Relaxed structures: Sc5In2N7

Biaxial strain was applied to Sc5In2N7 in the (010) plane. Positive strain is tensile. Indices refer to the conventional cell of the ordered crystal (C2/m). On the cubic axes of the simpler crystal in which Sc and In aren't told apart, (010) is of the type {110}. The atoms and the rest of the lattice relaxed, so that the only stress is the imposed one.

Sc5In2N7 (C2/m), -1.6% biaxial strain in the (010) plane, relaxed in PBEsol (Quantum ESPRESSO):
{"group": "C2/m", "cell": {"a": 13.721, "b": 3.235, "c": 7.664, "beta": 111.91}, "sites": [["In", "4i", 0.1414, 0, 0.9253], ["N", "2a", 0, 0, 0], ["N", "4i", 0.0674, 0.5, 0.7035], ["N", "4i", 0.143, 0, 0.427], ["N", "4i", 0.2152, 0.5, 0.1529], ["Sc", "2c", 0, 0, 0.5], ["Sc", "4i", 0.072, 0.5, 0.2155], ["Sc", "4i", 0.2141, 0.5, 0.6421]]}

Sc5In2N7 (C2/m), -0.8% biaxial strain in the (010) plane, relaxed in PBEsol (Quantum ESPRESSO):
{"group": "C2/m", "cell": {"a": 13.833, "b": 3.221, "c": 7.726, "beta": 111.91}, "sites": [["In", "4i", 0.1414, 0, 0.9254], ["N", "2a", 0, 0, 0], ["N", "4i", 0.0674, 0.5, 0.7036], ["N", "4i", 0.143, 0, 0.4271], ["N", "4i", 0.2151, 0.5, 0.1528], ["Sc", "2c", 0, 0, 0.5], ["Sc", "4i", 0.072, 0.5, 0.2154], ["Sc", "4i", 0.2141, 0.5, 0.6419]]}

Sc5In2N7 (C2/m), +0.8% biaxial strain in the (010) plane, relaxed in PBEsol (Quantum ESPRESSO):
{"group": "C2/m", "cell": {"a": 14.056, "b": 3.194, "c": 7.85, "beta": 111.91}, "sites": [["In", "4i", 0.1414, 0, 0.9256], ["N", "2a", 0, 0, 0], ["N", "4i", 0.0675, 0.5, 0.7037], ["N", "4i", 0.1432, 0, 0.4273], ["N", "4i", 0.215, 0.5, 0.1527], ["Sc", "2c", 0, 0, 0.5], ["Sc", "4i", 0.0722, 0.5, 0.2153], ["Sc", "4i", 0.2139, 0.5, 0.6414]]}

Sc5In2N7 (C2/m), +1.6% biaxial strain in the (010) plane, relaxed in PBEsol (Quantum ESPRESSO):
{"group": "C2/m", "cell": {"a": 14.167, "b": 3.182, "c": 7.913, "beta": 111.91}, "sites": [["In", "4i", 0.1414, 0, 0.9256], ["N", "2a", 0, 0, 0], ["N", "4i", 0.0675, 0.5, 0.7037], ["N", "4i", 0.1432, 0, 0.4274], ["N", "4i", 0.2149, 0.5, 0.1527], ["Sc", "2c", 0, 0, 0.5], ["Sc", "4i", 0.0723, 0.5, 0.2152], ["Sc", "4i", 0.2139, 0.5, 0.6411]]}

Sc5In2N7 (C2/m), +1.6% biaxial strain in the (010) plane, other dimensions held, relaxed in PBEsol (Quantum ESPRESSO):
{"group": "C2/m", "cell": {"a": 14.167, "b": 3.207, "c": 7.913, "beta": 111.91}, "sites": [["In", "4i", 0.1414, 0, 0.9256], ["N", "2a", 0, 0, 0], ["N", "4i", 0.0674, 0.5, 0.7036], ["N", "4i", 0.1432, 0, 0.4273], ["N", "4i", 0.215, 0.5, 0.1528], ["Sc", "2c", 0, 0, 0.5], ["Sc", "4i", 0.0723, 0.5, 0.2153], ["Sc", "4i", 0.214, 0.5, 0.6412]]}
